Relaxed structures: Nb3MoO6

In Nb3MoO6, every Nb atom was replaced by V or Ta. Each began in the structure of Nb3MoO6, and the atoms and the lattice relaxed within its symmetry.

V3MoO6 (R3), held on the lattice of Nb3MoO6, spin-polarized, relaxed in r2SCAN (VASP) (doubtful):
{"group": "R3", "cell": {"a": 4.882, "c": 16.435}, "sites": [["Mo", "3a", 0, 0, 0.1605], ["O", "9b", 0.0062, 0.6855, 0.2546], ["O", "9b", 0.0226, 0.3491, 0.4114], ["V", "3a", 0, 0, 0.3425], ["V", "3a", 0, 0, 0.6576], ["V", "3a", 0, 0, 0.8412]]}
